Relaxed structures: RuPtNi2Ge4

Superlattices of RuPtNi2Ge4 and RuPtNi2Si4 were built with (010) interfaces. Each has n planes of Ge and then n of Si, and n was varied. Indices refer to the conventional cell of the ordered crystal (Pm). Each stands free: its atoms and lattice relaxed, so the two kinds of layer share one in-plane lattice. The two pure crystals are given unstrained, in the same structure.

RuPtNi2Si4 (Pm), relaxed in PBEsol:
{"group": "Pm", "cell": {"a": 5.467, "b": 3.167, "c": 6.021, "beta": 90.1}, "sites": [["Ni", "1a", 0.5049, 0, 0.6957], ["Ni", "1b", 0.998, 0.5, 0.1964], ["Pt", "1b", 0.494, 0.5, 0.3096], ["Ru", "1a", 0.0071, 0, 0.8108], ["Si", "1a", 0.168, 0, 0.4342], ["Si", "1a", 0.6892, 0, 0.0621], ["Si", "1b", 0.3183, 0.5, 0.9242], ["Si", "1b", 0.8204, 0.5, 0.567]]}
